Trigonal MgLaNi2Bi2 from first principles

MgLaNi2Bi2 was built from MgLaNi2As2 (P-3m1) by replacing As by Bi.

Structure relaxed by r2SCAN in our DFT code. Relaxed separately: the hybrid HSE06 (our DFT code), PBEsol (our DFT code) and the machine-learned potential SevenNet-0.

Computing times, on virtual CPUs of a shared AMD EPYC server
Method | k-points | One run
r2SCAN (our DFT code) | 10×10×5 | 48 s on 1 CPU
PBEsol (our DFT code) | 10×10×5 | 31 s on 1 CPU
SCAN (VASP) | 10×10×5 | not given
TM (VASP) | 10×10×5 | not given
HSE06 (our DFT code) | 8×8×4 | 66 s on 4 CPUs
SevenNet-0 | n/a | under 1 s on 1 CPU
PBEsol+DMFT (w2dynamics) | 10×10×6 | not given
One run is the wall time to compute the 6-atom cell from scratch, at fixed geometry with those k-points, plus any analysis of its bands, orbitals and charges, which differs between methods. DMFT's k-points and times are for primitive cells, which can have fewer atoms, and one run covers its bands and all the iterations of its loop.

The properties listed below are for a state with no moment on Ni. HSE06 tends to make a metal's bands too wide and its moments too large, so a GGA is often nearer to measurement. The density of states is a broadened average over interpolated bands, and can be 20% or more from the value at the Fermi level itself.

The crystal is trigonal (P-3m1). Its primitive cell in POSCAR format:
MgLaNi2Bi2
1.0
4.4768 0 0
-2.2384 3.877 0
0 0 7.4574
Mg Ni Bi La
1 2 2 1
Direct
0 0 0.5
0.3333 0.6667 0.3516
0.6667 0.3333 0.6484
0.3333 0.6667 0.727
0.6667 0.3333 0.273
0 0 0

Property | r2SCAN | HSE06 | PBEsol | SevenNet-0
Formation energy (eV/atom) | −0.411 | −0.520 | −0.403 | −0.395
Volume per atom (Å³) | 21.57 | 21.35 | 20.96 | 22.72
Bulk modulus (GPa) | n/a | 82 | 83 | 65
Density of states at E_F (states/eV per atom) | 0.57 | 0.40 | 0.57 | n/a
Shear modulus (GPa) | n/a | 31 | 30 | 20
Debye temperature from elasticity (K) | n/a | 224 | 220 | 183
Highest phonon at Γ (cm⁻¹) | 224 | 230 | 229 | 262

It has no band gap in r2SCAN. It has none in HSE06 either. Dynamical mean-field theory (PBEsol+DMFT in w2dynamics; U = 8.5 eV and J = 0.93 eV on Ni d; no 4f states) describes the paramagnet at 600 K. Such results depend on U and J. The paramagnet is a Fermi liquid. It has a mass enhancement of 1.2 and no large unscreened d moment.

At 0 K, r2SCAN finds no imaginary vibration at the zone centre.